Crystal record: ScGaYAlN4 (Pm)

This crystal was built from InGaAl2N4 (Pm; itself made from GaAlN2 by substitution) by replacing In by Sc, then replacing 50% of the Al by Y in an ordered pattern.

r2SCAN: meta-GGA DFT (our DFT code), gave the structure
G0W0@PBE: many-body GW (VASP), at the r2SCAN geometry
PBEsol: plane-wave DFT (our DFT code), relaxed for itself

Computing times, on virtual CPUs of a shared Intel Xeon (Granite Rapids) server
Method | k-points | One run
r2SCAN (our DFT code) | 5×8×5 | 1.8 min on 1 CPU
PBEsol (our DFT code) | 5×8×5 | 62 s on 1 CPU
r2SCAN+D3(BJ) (our DFT code) | 5×8×5 | 66 s on 1 CPU
HSEsol (VASP) | 3×4×3 | not given
G0W0@PBE (VASP) | 2×4×2 | not given
One run is the wall time to compute the 8-atom cell from scratch, at fixed geometry with those k-points, plus any analysis of its bands, orbitals and charges, which differs between methods.

The G0W0@PBE gap is rough, as its k-mesh is coarse.

Property | Method and value
Band gap (eV) | r2SCAN gives 2.23, G0W0@PBE gives 2.75, PBEsol gives 1.78
Formation energy (eV/atom) | r2SCAN gives −1.390, PBEsol gives −1.265
Volume per atom (Å³) | r2SCAN gives 13.29, PBEsol gives 13.13
Mean static permittivity | r2SCAN gives 12.4, PBEsol gives 13.2

In r2SCAN the gap is indirect; the valence edge is mainly N p.

At 0 K, r2SCAN finds no imaginary vibration at the zone centre. Its r2SCAN energy of mixing from ScGaAl2N4 and ScGaY2N4 in the Pm structure is +8 meV/atom.

The crystal is monoclinic (Pm). Its primitive cell in JSON:
{"lattice_angstrom": [[5.1347, 0.0, 0.0008], [0.0, -3.4024, 0.0], [-0.0007, 0.0, -6.0836]], "species": ["N", "N", "N", "N", "Y", "Al", "Ga", "Sc"], "fractional": [[0.8719, 0.5, 0.2121], [0.4314, 0.0, 0.0027], [0.9019, 0.0, 0.6379], [0.3651, 0.5, 0.4795], [0.9763, 0.0, 0.0097], [0.9957, 0.5, 0.497], [0.499, 0.5, 0.1787], [0.4859, 0.0, 0.6491]]}